Relaxed structures: RhNbO4

Films of RhNbO4 with (001) faces were cut to different thicknesses. Each has the bulk's composition, and bare surfaces. Indices refer to the conventional cell of the ordered crystal (P2/c). The in-plane lattice was held at the bulk's, and all atoms relaxed.

The (001) surface of RhNbO4 (P2/c), 5.1 Å film, relaxed in HSE06:
12
Lattice="4.5486 0 0 0 5.6525 0 0 0 17.2979" pbc="T T F"
O 3.036 0.37 6.566
O 3.455 3.181 6.608
Rh 4.354 4.785 7.386
Nb 2.564 1.854 7.481
O 0.794 0.774 8.1
O 1.241 3.527 8.094
O 3.205 2.126 9.204
O 3.652 4.878 9.197
Nb 1.882 3.798 9.817
Rh 0.092 0.867 9.912
O 0.991 2.471 10.689
O 1.41 5.282 10.732

The (001) surface of RhNbO4 (P2/c), 5.1 Å film, relaxed in PBEsol:
12
Lattice="4.4789 0 0 0 5.6863 0 0 0 17.2979" pbc="T T F"
O 3.616 3.161 6.512
O 2.862 0.29 6.658
Rh 4.307 4.817 7.353
Nb 2.747 1.916 7.512
O 1.35 3.532 7.925
O 0.44 0.983 8.009
O 3.937 4.703 9.289
O 3.027 2.154 9.373
Nb 1.63 3.771 9.786
Rh 0.071 0.869 9.944
O 1.515 5.397 10.64
O 0.761 2.525 10.786

The (001) surface of RhNbO4 (P2/c), 5.1 Å film, relaxed in r2SCAN:
12
Lattice="4.5385 0 0 0 5.6938 0 0 0 17.2979" pbc="T T F"
O 3.018 0.367 6.545
O 3.465 3.205 6.59
Rh 4.337 4.817 7.374
Nb 2.566 1.867 7.478
O 0.784 0.784 8.086
O 1.236 3.546 8.08
O 3.199 2.148 9.218
O 3.652 4.91 9.212
Nb 1.87 3.827 9.82
Rh 0.099 0.877 9.924
O 0.971 2.489 10.708
O 1.418 5.327 10.753

The (001) surface of RhNbO4 (P2/c), 5.1 Å film, relaxed in r2SCAN+D3(BJ):
12
Lattice="4.5196 0 0 0 5.6869 0 0 0 17.2979" pbc="T T F"
O 2.991 0.358 6.544
O 3.461 3.195 6.583
Rh 4.318 4.81 7.371
Nb 2.562 1.865 7.48
O 0.765 0.796 8.081
O 1.238 3.542 8.071
O 3.179 2.145 9.227
O 3.652 4.891 9.217
Nb 1.855 3.822 9.818
Rh 0.099 0.876 9.927
O 0.957 2.492 10.715
O 1.426 5.329 10.754

The (001) surface of RhNbO4 (P2/c), 7.7 Å film, relaxed in HSE06:
18
Lattice="4.5486 0 0 0 5.6525 0 0 0 19.8505" pbc="T T F"
O 3.124 0.471 6.535
O 3.352 3.267 6.615
Rh 4.371 4.827 7.387
Nb 2.476 1.894 7.451
O 0.837 0.787 8.094
O 1.218 3.558 8.286
O 3.257 2.221 9.132
O 3.422 5.063 9.051
Rh 4.471 0.858 9.925
Nb 2.197 3.846 9.925
O 1.137 2.221 10.719
O 0.972 5.063 10.799
O 3.176 3.558 11.564
O 3.557 0.787 11.757
Nb 1.918 1.894 12.399
Rh 0.024 4.827 12.464
O 1.042 3.267 13.236
O 1.27 0.471 13.316

The (001) surface of RhNbO4 (P2/c), 7.7 Å film, relaxed in PBEsol:
18
Lattice="4.4789 0 0 0 5.6863 0 0 0 19.8505" pbc="T T F"
O 3.084 0.47 6.501
O 3.379 3.289 6.608
Nb 2.448 1.907 7.438
Rh 4.307 4.849 7.378
O 0.835 0.783 8.098
O 1.195 3.58 8.24
O 3.238 2.245 9.13
O 3.364 5.116 9.062
Rh 4.403 0.855 9.925
Nb 2.164 3.84 9.925
O 1.089 2.245 10.721
O 0.963 5.116 10.788
O 3.132 3.58 11.61
O 3.492 0.783 11.752
Nb 1.879 1.907 12.413
Rh 0.02 4.849 12.472
O 0.948 3.289 13.242
O 1.243 0.47 13.35

The (001) surface of RhNbO4 (P2/c), 7.7 Å film, relaxed in r2SCAN:
18
Lattice="4.5385 0 0 0 5.6938 0 0 0 19.8505" pbc="T T F"
O 3.103 0.463 6.495
O 3.381 3.282 6.595
Nb 2.482 1.898 7.437
Rh 4.357 4.855 7.37
O 0.834 0.8 8.08
O 1.216 3.587 8.262
O 3.408 5.118 9.048
O 3.266 2.25 9.13
Rh 4.462 0.865 9.925
Nb 2.192 3.865 9.925
O 1.119 2.25 10.721
O 0.977 5.118 10.802
O 3.169 3.587 11.589
O 3.551 0.8 11.77
Nb 1.902 1.898 12.413
Rh 0.027 4.855 12.481
O 1.004 3.282 13.256
O 1.282 0.463 13.356

The (001) surface of RhNbO4 (P2/c), 7.7 Å film, relaxed in r2SCAN+D3(BJ):
18
Lattice="4.5196 0 0 0 5.6869 0 0 0 19.8505" pbc="T T F"
O 3.083 0.458 6.488
O 3.372 3.275 6.591
Nb 2.477 1.894 7.439
Rh 4.34 4.85 7.368
O 0.827 0.803 8.08
O 1.211 3.581 8.26
O 3.392 5.114 9.046
O 3.256 2.252 9.132
Rh 4.443 0.866 9.925
Nb 2.183 3.861 9.925
O 1.11 2.252 10.718
O 0.974 5.114 10.805
O 3.155 3.581 11.591
O 3.539 0.803 11.771
Nb 1.889 1.894 12.412
Rh 0.026 4.85 12.483
O 0.994 3.275 13.259
O 1.284 0.458 13.363

The (001) surface of RhNbO4 (P2/c), 10.2 Å film, relaxed in HSE06:
24
Lattice="4.5486 0 0 0 5.6525 0 0 0 22.403" pbc="T T F"
O 3.093 0.384 6.486
O 3.273 3.201 6.604
Nb 2.468 1.79 7.443
Rh 4.302 4.753 7.379
O 0.801 0.72 8.075
O 1.148 3.481 8.274
O 3.233 2.15 9.105
O 3.367 4.999 9.058
Rh 4.454 0.795 9.891
Nb 2.013 3.727 9.91
O 1.154 2.188 10.792
O 0.937 4.989 10.768
O 3.405 0.663 11.635
O 3.189 3.464 11.611
Nb 2.33 1.926 12.493
Rh 4.438 4.858 12.512
O 0.976 0.654 13.345
O 1.11 3.502 13.298
O 3.195 2.172 14.129
O 3.542 4.932 14.328
Rh 0.041 0.9 15.024
Nb 1.875 3.863 14.96
O 1.07 2.452 15.799
O 1.25 5.268 15.917

The (001) surface of RhNbO4 (P2/c), 10.2 Å film, relaxed in PBEsol:
24
Lattice="4.4789 0 0 0 5.6863 0 0 0 22.403" pbc="T T F"
O 3.042 0.359 6.434
O 3.296 3.205 6.592
Nb 2.472 1.777 7.439
Rh 4.24 4.77 7.357
O 0.781 0.734 8.054
O 1.134 3.499 8.226
O 3.298 5.065 9.04
O 3.227 2.191 9.12
Rh 4.389 0.798 9.892
Nb 1.989 3.73 9.892
O 1.12 2.188 10.786
O 0.901 5.006 10.772
O 3.375 0.68 11.631
O 3.157 3.499 11.617
Nb 2.287 1.956 12.511
Rh 4.366 4.888 12.511
O 1.049 3.495 13.283
O 0.978 0.621 13.363
O 3.142 2.188 14.177
O 3.495 4.953 14.349
Rh 0.036 0.917 15.046
Nb 1.804 3.909 14.964
O 0.981 2.481 15.811
O 1.234 5.327 15.969

The (001) surface of RhNbO4 (P2/c), 10.2 Å film, relaxed in r2SCAN:
24
Lattice="4.5385 0 0 0 5.6938 0 0 0 22.403" pbc="T T F"
O 3.072 0.366 6.434
O 3.296 3.208 6.578
Nb 2.481 1.781 7.426
Rh 4.287 4.777 7.351
O 0.794 0.732 8.049
O 1.143 3.502 8.243
O 3.342 5.058 9.04
O 3.243 2.181 9.102
Rh 4.443 0.802 9.885
Nb 2.006 3.743 9.895
O 1.141 2.201 10.791
O 0.929 5.022 10.765
O 3.404 0.672 11.638
O 3.192 3.493 11.612
Nb 2.327 1.951 12.508
Rh 4.428 4.892 12.518
O 1.09 3.512 13.301
O 0.991 0.636 13.363
O 3.19 2.192 14.16
O 3.539 4.962 14.354
Nb 1.852 3.913 14.977
Rh 0.047 0.917 15.052
O 1.038 2.486 15.825
O 1.261 5.327 15.969

The (001) surface of RhNbO4 (P2/c), 10.2 Å film, relaxed in r2SCAN+D3(BJ):
24
Lattice="4.5196 0 0 0 5.6869 0 0 0 22.403" pbc="T T F"
O 3.054 0.36 6.432
O 3.29 3.199 6.578
Nb 2.479 1.775 7.431
Rh 4.272 4.77 7.352
O 0.787 0.738 8.048
O 1.141 3.494 8.242
O 3.326 5.056 9.038
O 3.235 2.184 9.11
Rh 4.426 0.802 9.888
Nb 2.001 3.739 9.896
O 1.133 2.198 10.794
O 0.926 5.016 10.769
O 3.389 0.671 11.634
O 3.182 3.489 11.609
Nb 2.314 1.948 12.507
Rh 4.408 4.885 12.515
O 1.08 3.502 13.293
O 0.989 0.631 13.365
O 3.174 2.193 14.161
O 3.528 4.949 14.355
Nb 1.836 3.912 14.972
Rh 0.043 0.917 15.051
O 1.025 2.487 15.825
O 1.261 5.327 15.971

The (001) surface of RhNbO4 (P2/c), 12.8 Å film, relaxed in HSE06:
30
Lattice="4.5486 0 0 0 5.6525 0 0 0 24.9556" pbc="T T F"
O 3.099 0.442 6.523
O 3.306 3.251 6.617
Rh 4.324 4.803 7.396
Nb 2.459 1.859 7.455
O 0.814 0.761 8.11
O 1.17 3.521 8.281
O 3.227 2.196 9.123
O 3.378 5.045 9.065
Rh 4.442 0.843 9.916
Nb 2.069 3.807 9.925
O 1.127 2.234 10.801
O 0.935 5.028 10.781
O 3.163 3.498 11.58
O 3.368 0.705 11.655
Nb 2.146 1.938 12.478
Rh 4.42 4.873 12.478
O 0.923 0.705 13.3
O 1.128 3.498 13.375
O 3.164 2.234 14.155
O 3.357 5.028 14.175
Rh 4.398 0.843 15.039
Nb 2.222 3.807 15.031
O 1.064 2.196 15.833
O 0.914 5.045 15.89
O 3.122 3.521 16.675
O 3.478 0.761 16.845
Nb 1.833 1.859 17.5
Rh 4.516 4.803 17.56
O 0.986 3.251 18.338
O 1.193 0.442 18.433

The (001) surface of RhNbO4 (P2/c), 12.8 Å film, relaxed in PBEsol:
30
Lattice="4.4789 0 0 0 5.6863 0 0 0 24.9556" pbc="T T F"
O 3.052 0.423 6.462
O 3.331 3.26 6.598
Nb 2.458 1.852 7.439
Rh 4.264 4.823 7.367
O 0.803 0.771 8.09
O 1.159 3.54 8.218
O 3.317 5.106 9.041
O 3.218 2.233 9.124
Rh 4.376 0.843 9.91
Nb 2.039 3.812 9.896
O 1.09 2.243 10.781
O 0.909 5.05 10.779
O 3.321 0.712 11.642
O 3.137 3.528 11.582
Nb 2.113 1.986 12.478
Rh 4.352 4.911 12.478
O 0.905 0.712 13.313
O 1.089 3.528 13.374
O 3.136 2.243 14.175
O 3.317 5.05 14.176
Rh 4.328 0.843 15.045
Nb 2.187 3.812 15.06
O 1.008 2.233 15.831
O 0.909 5.106 15.914
O 3.067 3.54 16.737
O 3.423 0.771 16.866
Nb 1.768 1.852 17.516
Rh 4.441 4.823 17.589
O 0.894 3.26 18.358
O 1.174 0.423 18.493

The (001) surface of RhNbO4 (P2/c), 12.8 Å film, relaxed in r2SCAN:
30
Lattice="4.5385 0 0 0 5.6938 0 0 0 24.9556" pbc="T T F"
O 3.08 0.429 6.463
O 3.332 3.261 6.582
Nb 2.471 1.856 7.428
Rh 4.311 4.83 7.36
O 0.809 0.776 8.078
O 1.168 3.546 8.239
O 3.359 5.103 9.039
O 3.236 2.227 9.11
Rh 4.432 0.851 9.902
Nb 2.062 3.828 9.901
O 1.112 2.254 10.788
O 0.93 5.064 10.772
O 3.358 0.711 11.646
O 3.166 3.526 11.574
Nb 2.141 1.968 12.478
Rh 4.41 4.912 12.478
O 0.924 0.711 13.309
O 1.116 3.526 13.381
O 3.169 2.254 14.167
O 3.352 5.064 14.184
Rh 4.389 0.851 15.053
Nb 2.22 3.828 15.055
O 1.046 2.227 15.845
O 0.923 5.103 15.917
O 3.114 3.546 16.717
O 3.473 0.776 16.877
Nb 1.81 1.856 17.527
Rh 4.509 4.83 17.595
O 0.95 3.261 18.373
O 1.202 0.429 18.492

The (001) surface of RhNbO4 (P2/c), 12.8 Å film, relaxed in r2SCAN+D3(BJ):
30
Lattice="4.5196 0 0 0 5.6869 0 0 0 24.9556" pbc="T T F"
O 3.063 0.423 6.464
O 3.328 3.254 6.585
Nb 2.47 1.851 7.436
Rh 4.298 4.824 7.364
O 0.807 0.779 8.083
O 1.168 3.538 8.24
O 3.345 5.1 9.041
O 3.229 2.229 9.12
Rh 4.417 0.851 9.907
Nb 2.057 3.824 9.904
O 1.105 2.254 10.791
O 0.93 5.059 10.777
O 3.344 0.71 11.645
O 3.157 3.52 11.576
Nb 2.132 1.966 12.478
Rh 4.392 4.905 12.478
O 0.92 0.71 13.311
O 1.107 3.52 13.379
O 3.159 2.254 14.164
O 3.335 5.059 14.179
Rh 4.367 0.851 15.048
Nb 2.207 3.824 15.052
O 1.035 2.229 15.836
O 0.919 5.1 15.915
O 3.096 3.538 16.715
O 3.457 0.779 16.873
Nb 1.794 1.851 17.519
Rh 4.485 4.824 17.592
O 0.936 3.254 18.371
O 1.201 0.423 18.492
